Relaxed structures: PtNiGe2

A uniaxial stress strained PtNiGe2 along [100]. Positive strain is tensile. Indices refer to the conventional cell of the ordered crystal (Pmc21). The atoms and the rest of the lattice relaxed, so that the only stress is the imposed one.

PtNiGe2 (Pmc21), -1% uniaxial strain along [100], relaxed in PBE (VASP):
{"group": "Pmc2_1", "cell": {"a": 3.562, "b": 6.08, "c": 5.63}, "sites": [["Ge", "2a", 0, 0.3567, 0.1906], ["Ge", "2b", 0.5, 0.1845, 0.8158], ["Ni", "2b", 0.5, 0.4474, 0.495], ["Pt", "2a", 0, 0.0675, 0.4986]]}

PtNiGe2 (Pmc21), -0.5% uniaxial strain along [100], relaxed in PBE (VASP):
{"group": "Pmc2_1", "cell": {"a": 3.58, "b": 6.07, "c": 5.62}, "sites": [["Ge", "2a", 0, 0.3575, 0.1905], ["Ge", "2b", 0.5, 0.1837, 0.8159], ["Ni", "2b", 0.5, 0.4475, 0.495], ["Pt", "2a", 0, 0.0675, 0.4986]]}

PtNiGe2 (Pmc21), +0.5% uniaxial strain along [100], relaxed in PBE (VASP):
{"group": "Pmc2_1", "cell": {"a": 3.616, "b": 6.051, "c": 5.601}, "sites": [["Ge", "2a", 0, 0.3591, 0.1903], ["Ge", "2b", 0.5, 0.1821, 0.8159], ["Ni", "2b", 0.5, 0.4476, 0.4951], ["Pt", "2a", 0, 0.0673, 0.4987]]}

PtNiGe2 (Pmc21), +1% uniaxial strain along [100], relaxed in PBE (VASP):
{"group": "Pmc2_1", "cell": {"a": 3.634, "b": 6.041, "c": 5.592}, "sites": [["Ge", "2a", 0, 0.3599, 0.1902], ["Ge", "2b", 0.5, 0.1812, 0.8159], ["Ni", "2b", 0.5, 0.4477, 0.4951], ["Pt", "2a", 0, 0.0672, 0.4988]]}

PtNiGe2 (Pmc21), +1% uniaxial strain along [100], other dimensions held, relaxed in PBE (VASP):
{"group": "Pmc2_1", "cell": {"a": 3.634, "b": 6.06, "c": 5.61}, "sites": [["Ge", "2a", 0, 0.3593, 0.1908], ["Ge", "2b", 0.5, 0.1814, 0.8153], ["Ni", "2b", 0.5, 0.4482, 0.4956], ["Pt", "2a", 0, 0.067, 0.4983]]}
